Magnetic moments of Na3Li2VO4 (Pmn21)

The starting structure is that of Na5MnO4 (Pmn21), with Mn replaced by V, and the Na on one of its sites replaced by Li.

Method
VASP relaxed the atoms and the lattice in PBE+U, with PBE PAW potentials (Li_sv, O, Na_pv, V_pv), a 520 eV cutoff, Gaussian smearing of 0.05 eV, U = 3.25 eV on V d and 3×4×4 k-points along the computed cell's own vectors. r2SCAN was run once at that geometry, with no U, from the same starting spins. The spins are collinear and spin–orbit coupling is left out, so no moment has an orbital part. An atom's moment is the part within a sphere round it, so the atoms' moments needn't add up to the cell's. In a test, such moments on V to Ni lay typically 0.2 to 0.4 μB from measured ordered moments. In a test, a search of spin orders like the one below ended with antiparallel spins for three in four known antiferromagnets, and with parallel ones for seven in eight ferromagnets.

Computing times, on virtual CPUs of a shared server
Method | k-points | Work | Runs | Total CPU time
PBE+U (VASP) | 3×4×4 | 1 cell of 20 atoms, relaxed | 4 | 55 min
r2SCAN (VASP) | 3×4×4 | 1 cell of 20 atoms, fixed geometry | 1 | 38 min
A total includes any relaxation, mostly from another method's geometry, and further runs for band edges, spin states, other properties or references, whose cells and meshes can differ.

A machine-learned potential finds that the relaxed structure, once disturbed, distorts and gains about 10 meV per atom or more. The PBE+U formation energy is against the pure elements, each relaxed by the same method but with no U on V. It includes the fitted corrections of Wang et al. (2021) that the Materials Project uses: −0.687 eV for each O and −1.700 eV for each V. In a test on known compounds, such values lay typically 0.05 eV per atom from measured enthalpies, and over 0.18 in one case of ten. It doesn't show whether the crystal is stable against other compounds.

Structure
The crystal is orthorhombic, Pmn21 (No. 31), with a = 7.834 Å, b = 5.452 Å, c = 5.830 Å. These and the sites are of the conventional cell, and the computed one has 20 atoms.

Element | Site | Position | Spin moment in PBE+U (μB) | Spin moment in r2SCAN (μB)
Li | 4b | 0.1850, 0.3858, 0.2610 | 0.00 | 0.00
O | 2a | 0, 0.1433, 0.1446 | 0.01 | 0.02
O | 2a | 0, 0.7983, 0.6820 | 0.00 | 0.01
O | 4b | 0.2231, 0.6762, 0.0838 | 0.00 | 0.01
Na | 2a | 0, 0.3403, 0.7264 | 0.00 | 0.00
Na | 4b | 0.3091, 0.0798, 0.9242 | 0.00 | 0.00
V | 2a | 0, 0.8090, 0.0017 | 1.84 | 1.76

Results
Property | Method and value
Net spin moment of the 20-atom cell | PBE+U gives 4.00 μB, r2SCAN gives 4.00 μB
Formation energy | PBE+U gives −1.922 eV/atom
Volume | PBE+U gives 12.45 Å³ per atom

In PBE+U the state given has parallel spins, and a gap at the computed k-points. Its spins started with sizes of 3 μB on V. The crystal was first relaxed from a start with parallel spins, and one other pattern of signs was then tried at that geometry. The first state is the one given. The other had antiparallel spins that cancel, and lay within 1 meV per atom of V of it, above or below. So small a difference leaves the true order open. The relaxation kept the symmetry of the atoms and their starting spins. Any distortions of under 0.02 Å were then averaged out.